Relaxed structures: Sc5N4P

One point defect at a time was put into Sc5N4P: Sc vacancy (site 2 of 3); Sc vacancy (site 3 of 3). The perfect cell has 30 atoms. Its lattice was held, and the atoms relaxed.

A neutral Sc vacancy (site 2 of 3) in Sc5N4P (R-3m), 30-atom cell, relaxed in PBE:
29
Lattice="-0.748 5.5664 0 -0.374 2.7832 4.8639 14.0584 0.0002 0" pbc="T T T"
Sc 8.84 1.19 0.003
N 12.449 1.673 0
Sc 2.232 2.189 0
Sc 11.131 3.377 0.014
N 3.928 0.597 0.12
N 0.703 3.792 0.137
N 1.077 1.009 1.484
N 3.554 3.38 1.501
N 9.795 2.261 1.623
Sc 8.466 3.973 1.618
N 12.075 4.456 1.621
Sc 1.858 4.972 1.621
P 6.28 5.57 1.63
Sc 10.757 6.16 1.607
Sc 4.757 1.616 1.676
Sc -0.257 2.768 1.674
P 6.677 2.78 3.243
Sc 11.126 3.401 3.243
N 0.671 4.028 3.243
Sc 4.395 4.303 3.243
N 9.421 5.044 3.243
Sc -0.643 5.642 3.243
N 3.207 5.958 3.243
Sc 8.103 6.753 3.243
N 11.753 7.246 3.243
Sc -0.257 2.768 4.811
Sc 4.009 7.182 4.809
P 6.28 5.57 4.855
N 9.047 7.827 4.863

A neutral Sc vacancy (site 3 of 3) in Sc5N4P (R-3m), 30-atom cell, relaxed in PBE:
{"group": "C2/m", "cell": {"a": 5.616, "b": 9.728, "c": 14.058, "beta": 97.65}, "sites": [["N", "4i", 0.0942, 0, 0.2811], ["N", "4i", 0.1734, 0.5, 0.0993], ["N", "8j", 0.0937, 0.3326, 0.2846], ["N", "8j", 0.2125, 0.1797, 0.099], ["P", "2d", 0, 0.5, 0.5], ["P", "4h", 0, 0.1584, 0.5], ["Sc", "4g", 0, 0.3334, 0], ["Sc", "4i", 0.1218, 0.5, 0.8277], ["Sc", "4i", 0.2184, 0, 0.6441], ["Sc", "8j", 0.1032, 0.1611, 0.8276], ["Sc", "8j", 0.2131, 0.3319, 0.6421]]}
